Si5Ge6C (Pm)

Si5Ge6C was built from Sn5Ge6C (Pm; itself made from Ge by substitution) by replacing Sn by Si.

How was it computed?
Structure relaxed by r2SCAN in our DFT code. Relaxed separately: the machine-learned potential PET-OMAD-S.

Computing times, on virtual CPUs of a shared AMD EPYC server
Method | k-points | One run
r2SCAN (our DFT code) | 5×8×3 | 2.2 min on 1 CPU
r2SCAN (VASP) | 5×8×3 | not given
HSE12 (our DFT code) | 5×8×3 | 2.1 min on 4 CPUs
HSE06 (our DFT code) | 5×8×3 | 95 s on 4 CPUs
PET-OMAD-S | n/a | under 1 s on 1 CPU
One run is the wall time to compute the 12-atom cell from scratch, at fixed geometry with those k-points, plus any analysis of its bands, orbitals and charges, which differs between methods.

The formation energy's elemental references include diamond-cubic C. The density of states is a broadened average over interpolated bands, and can be 20% or more from the value at the Fermi level itself.

What does the calculation predict?
Formation energy (eV/atom): r2SCAN gives 0.181, PET-OMAD-S gives 0.166
Volume per atom (Å³): r2SCAN gives 19.64, PET-OMAD-S gives 19.48
Bulk modulus (GPa): PET-OMAD-S gives 83
Density of states within 0.4 eV of E_F (states/eV per atom): r2SCAN gives 0.05

It has no band gap in r2SCAN. The tight-binding model GFN1-xTB disagrees on the volume per atom, giving 21.31 Å³.

What is known of its stability?
At 0 K, PET-OMAD-S finds no imaginary vibration at the zone centre. In r2SCAN it is unstable against its elements.

Where are the atoms?
data_Si5Ge6C
_symmetry_space_group_name_H-M 'Pm'
_symmetry_Int_Tables_number 6
_cell_length_a 6.604
_cell_length_b 3.822
_cell_length_c 9.338
_cell_angle_alpha 90
_cell_angle_beta 90.15
_cell_angle_gamma 90
loop_
_atom_site_label
_atom_site_fract_x
_atom_site_fract_y
_atom_site_fract_z
C1 0.4867 0.5 0.7506
Ge1 0.8281 0.5 0.0839
Ge2 0.4948 0.5 0.9681
Ge3 0.3334 0 0.0729
Ge4 0.0088 0 0.7496
Ge5 0.6605 0 0.4242
Ge6 0.6337 0 0.6837
Si1 0.9976 0 0.001
Si2 0.3332 0 0.3266
Si3 0.1775 0.5 0.4203
Si4 0.2089 0.5 0.6754
Si5 0.8368 0.5 0.3435